AgLi2N (P4/mmm)

AgLi2N was built from AgCu2N (P4/mmm; itself made from Cu3N by substitution) by replacing Cu by Li.

Method
Structure relaxed by PBEsol in the program VASP. Also run on that structure: LAK (VASP). Relaxed separately: the machine-learned potential PET-OMat-S.

Computing times, on virtual CPUs of a shared server
Method | k-points | One run
PBEsol (VASP) | 10×10×8 | 34 s on 1 CPU
LAK (VASP) | 10×10×8 | 7.7 min on 1 CPU
PET-OMat-S | n/a | under 1 s on 1 CPU
One run is the wall time to compute the 4-atom cell from scratch, at fixed geometry with those k-points, plus any analysis of its bands, orbitals and charges, which differs between methods.

Structure
The crystal is tetragonal (P4/mmm). Its primitive cell in fractional coordinates:
a, b, c = 3.915, 3.915, 4.077 Å; α, β, γ = 90°, 90°, 90°
N 0 0 0
Li 0 0.5 0
Li 0.5 0 0
Ag 0 0 0.5

Properties
Band gap (eV): PBEsol gives 0.20, LAK gives 0.65
Formation energy (eV/atom): PBEsol gives −0.146, PET-OMat-S gives −0.161
Volume per atom (Å³): PBEsol gives 15.62, PET-OMat-S gives 16.03
Bulk modulus (GPa): PBEsol gives 53, PET-OMat-S gives 48
Shear modulus (GPa): PBEsol gives 28, PET-OMat-S gives 23
Debye temperature from elasticity (K): PBEsol gives 367, PET-OMat-S gives 334

Stability
At 0 K, PET-OMat-S finds no imaginary vibration in a supercell of 32 atoms.